Relaxed structures: Ga2Al2P3Sb

One point defect at a time was put into Ga2Al2P3Sb: Sb vacancy; Al interstitial. The perfect cell has 32 atoms. Its lattice was held, and the atoms relaxed.

Ga2Al2P3Sb (R3m), relaxed in LDA (VASP):
{"group": "R3m", "cell": {"a": 3.947, "c": 38.85}, "sites": [["Al", "3a", 0, 0, 0.2436], ["Al", "3a", 0, 0, 0.4977], ["Ga", "3a", 0, 0, 0.0063], ["Ga", "3a", 0, 0, 0.7516], ["P", "3a", 0, 0, 0.1831], ["P", "3a", 0, 0, 0.4371], ["P", "3a", 0, 0, 0.6913], ["Sb", "3a", 0, 0, 0.9392]]}

A neutral Sb vacancy in Ga2Al2P3Sb (R3m), 32-atom cell, relaxed in LDA (VASP):
{"group": "R3m", "cell": {"a": 7.894, "c": 38.85}, "sites": [["Al", "3a", 0, 0, 0.2442], ["Al", "3a", 0, 0, 0.5015], ["Al", "9b", 0.0009, 0.5005, 0.4976], ["Al", "9b", 0.2026, 0.4052, 0.5787], ["Ga", "3a", 0, 0, 0.0119], ["Ga", "3a", 0, 0, 0.7509], ["Ga", "9b", 0.1674, 0.3348, 0.0852], ["Ga", "9b", 0.1682, 0.3364, 0.3368], ["P", "3a", 0, 0, 0.1831], ["P", "3a", 0, 0, 0.4393], ["P", "3a", 0, 0, 0.6905], ["P", "9b", 0.0002, 0.5001, 0.4367], ["P", "9b", 0.1691, 0.3382, 0.0239], ["P", "9b", 0.1696, 0.3392, 0.5181], ["Sb", "9b", 0.1723, 0.3446, 0.2696]]}

A neutral Al interstitial in Ga2Al2P3Sb (R3m), 32-atom cell, relaxed in LDA (VASP):
33
Lattice="7.8942 0 0 3.9471 -6.8366 0 -3.9471 2.2789 -12.9499" pbc="T T T"
Ga 0.027 -0.016 -12.046
Sb 7.981 -4.608 -10.731
Sb 4.026 -4.491 -10.596
Sb 2.118 -1.223 -10.554
Sb 5.903 -1.241 -10.596
Al 1.97 -3.51 -9.43
Al 6.09 -3.516 -9.439
Al 0.057 -0.033 -9.396
Al 4.025 0.049 -9.43
P 2.03 -3.463 -7.103
P 5.997 -3.462 -7.11
P 0.058 -0.033 -7.078
P 4.014 -0.027 -7.103
Al 0.066 -2.315 -6.388
Al 4.013 -2.317 -6.426
Al -1.914 1.105 -6.379
Al 2.038 1.101 -6.388
P 5.972 -5.742 -4.05
P 4.015 -2.318 -4.076
P 7.959 -2.301 -4.05
P 9.928 -5.732 -4.044
Ga 4.005 -4.587 -3.362
Ga 7.946 -4.587 -3.441
Ga 2.053 -1.185 -3.355
Ga 5.975 -1.175 -3.362
P 7.892 -4.556 -1.113
P 3.996 -4.602 -1.01
P 2.046 -1.181 -0.999
P 5.984 -1.16 -1.01
Ga 7.96 -6.758 -0.38
Ga 9.833 -3.515 -0.38
Ga 0.072 -0.041 -0.407
Al 5.986 -3.456 -0.314
